Crystal record: NbGa2Pb (I4/mmm)

NbGa2Pb was modelled from TaGa2Pb (I4/mmm; itself made from TaGa3 by substitution) by replacing Ta by Nb.

How was it computed?
Structure relaxed by LDA in the program GPAW. Relaxed separately: the machine-learned potential SevenNet-l3i5.

Computing times, on virtual CPUs of a shared server
Method | k-points | One run
LDA (GPAW) | 10×10×10 | 1.9 min on 2 CPUs
rSCAN (GPAW) | 10×10×10 | 6 min on 2 CPUs
SevenNet-l3i5 | n/a | under 1 s on 1 CPU
One run is the wall time to compute the 4-atom cell from scratch, at fixed geometry with those k-points, plus any analysis of its bands, orbitals and charges, which differs between methods.

A machine-learned potential finds that this structure, once disturbed, distorts and gains at least 229 meV per atom. The density of states is a broadened average over interpolated bands, and can be 20% or more from the value at the Fermi level itself. The Fermi velocity is from interpolated bands, which at times puts it 10 to 20% too low.

Where are the atoms?
The crystal is tetragonal (I4/mmm). Its primitive cell in JSON:
{"lattice_angstrom": [[-4.0473, 0.0, 0.0], [0.0, 4.0473, 0.0], [2.0237, -2.0237, -4.406]], "species": ["Ga", "Ga", "Nb", "Pb"], "fractional": [[0.75, 0.25, 0.5], [0.25, 0.75, 0.5], [0.0, 0.0, 0.0], [0.5, 0.5, 0.0]]}

What does the calculation predict?
Method | Formation energy (eV/atom) | Volume per atom (Å³) | Density of states at E_F (states/eV per atom) | Mean Fermi velocity (10⁵ m/s)
LDA | 0.144 | 18.04 | 0.66 | 3.7
SevenNet-l3i5 | 0.097 | 18.79 | n/a | n/a

It has no band gap in LDA, and the states at the Fermi level are mainly Nb d. With 14×14×14 k-points in place of 10×10×10, LDA gives a mean Fermi velocity of 4.0 × 10⁵ m/s.

What is known of its stability?
At 0 K, SevenNet-l3i5 finds almost no stiffness against one strain. In LDA it is unstable against its elements.